Crystal record: AlGa3TiO8 (Cm)

This crystal was built from Ga4TiO8 (C2/m) by replacing 25% of the Ga by Al in an ordered pattern.

How was it computed?
The DFT code relaxed the cell in HSE06, with the DFT code's soft PAW datasets, plane waves to 420 eV, Gaussian smearing of 0.02 eV, and energies, forces and stresses corrected to twice the k-points along each axis by r2SCAN's change. A copy was also relaxed with r2SCAN and the machine-learned potential SevenNet-0.

Computing times, on virtual CPUs of a shared AMD EPYC server
Method | k-points | One run
HSE06 | 5×5×5 | 2.4 min on 2 CPUs
r2SCAN | 9×9×9 | 2 min on 2 CPUs
SevenNet-0 | n/a | under 1 s on 1 CPU
One run is the wall time to compute the 13-atom cell from scratch, at fixed geometry with those k-points, plus any analysis of its bands, orbitals and charges, which differs between methods. Semilocal runs correct the energies, forces and stresses of HSE06 for a coarse k-mesh, and a single run's time leaves them out.

The HSE06 k-mesh is coarse, which can put its gap about 0.05 eV off.

Where are the atoms?
data_AlGa3TiO8
_symmetry_space_group_name_H-M 'Cm'
_symmetry_Int_Tables_number 8
_cell_length_a 12.087
_cell_length_b 2.994
_cell_length_c 9.427
_cell_angle_alpha 90
_cell_angle_beta 124.27
_cell_angle_gamma 90
loop_
_atom_site_label
_atom_site_fract_x
_atom_site_fract_y
_atom_site_fract_z
O1 0.8876 0 0.3126
O2 0.1074 0 0.6874
O3 0.8375 0 0.7793
O4 0.1679 0 0.2253
O5 0.6461 0 0.4542
O6 0.3526 0 0.5341
O7 0.5608 0 0.9241
O8 0.4418 0 0.0796
Ti1 0.0034 0 0.0043
Al1 0.7583 0 0.3644
Ga1 0.2413 0 0.6354
Ga2 0.5343 0 0.7116
Ga3 0.4611 0 0.2879

What does the calculation predict?
Property | HSE06 | r2SCAN | SevenNet-0
Band gap (eV) | 4.34 | 3.00 | n/a
Formation energy (eV/atom) | −2.474 | −2.600 | −2.384
Volume per atom (Å³) | 10.84 | 10.86 | 11.28
Bulk modulus (GPa) | n/a | n/a | 150

In HSE06 the gap is nearly direct.

What is known of its stability?
At 0 K, HSE06 finds no imaginary vibration at the zone centre.